Relaxed structures from a DFT study of InGaZnO4 (R3m) with Ce on 11.1% of the Ga sites (1.4×10²¹ cm⁻³); crystal with Ga and Zn in separate layers, periodic array of neutral dopants, at the undoped r2SCAN lattice

They can include metastable forms, forms that only their symmetry keeps from distorting, and reference structures, such as a clean host or a free molecule. Many lattices were held, and may come from another functional.

A doped cell (1 Ce, 8 Ga, 9 In, 36 O and 9 Zn atoms, net moment 0.9 μB), relaxed in r2SCAN on the undoped crystal's lattice:
63
Lattice="-4.966 8.6013 0 9.932 0 0 4.966 -0.9557 -8.5883" pbc="T T T"
Zn 8.276 -0.946 -8.58
O 8.276 6.687 -8.371
O 1.661 6.671 -8.051
O 4.959 6.671 -8.05
O 4.964 0.979 -8.05
O 8.277 0.97 -8.021
O 11.59 0.979 -8.05
O 3.311 3.821 -8.038
O 6.604 3.813 -8.044
O 9.949 3.813 -8.045
Ga 4.988 1.019 -6.058
Ga 8.277 0.957 -6.058
Ga 11.565 1.02 -6.058
O 3.311 1.917 -6.1
O 6.628 1.907 -6.058
O 9.926 1.908 -6.057
Ga 3.311 3.819 -6.066
Ga 6.581 3.771 -6.06
Ga 9.972 3.772 -6.061
O 8.277 4.516 -6.098
O 1.661 4.775 -6.08
O 4.96 4.775 -6.08
Ga 1.72 6.68 -6.052
Ga 4.899 6.679 -6.052
Ce 8.273 6.69 -6.146
O 3.309 7.654 -6.096
O 0.227 7.778 -6.097
O 6.388 7.78 -6.097
O 8.277 0.943 -4.115
O 1.681 0.96 -4.101
O 4.941 0.961 -4.101
O 0.003 3.838 -4.099
O 3.311 3.811 -4.124
O 6.619 3.838 -4.098
O 1.658 6.684 -4.093
O 4.961 6.683 -4.093
O -1.655 6.686 -3.926
In 6.616 1.919 -3.071
In 9.938 1.919 -3.071
In 1.656 4.771 -3.053
In 4.965 4.771 -3.053
In 3.311 1.916 -3.026
In 3.31 7.64 -3.007
In 0.014 7.657 -2.971
In 6.607 7.657 -2.971
In 8.277 4.754 -2.948
O 6.615 0.032 -2.007
O 9.938 0.031 -2.007
O 8.277 2.84 -1.983
O 1.654 2.867 -1.985
O 4.968 2.867 -1.986
O 0.026 5.722 -1.96
O 3.311 5.7 -2.014
O 6.595 5.721 -1.96
O 3.31 0.027 -1.945
Zn 0.073 0.05 -0.067
Zn 6.546 0.051 -0.068
Zn 3.311 5.639 -0.08
Zn 1.658 2.867 -0.033
Zn 4.964 2.867 -0.033
Zn 8.277 2.87 -0.019
Zn -0.002 5.725 -0.008
Zn 6.624 5.725 -0.009
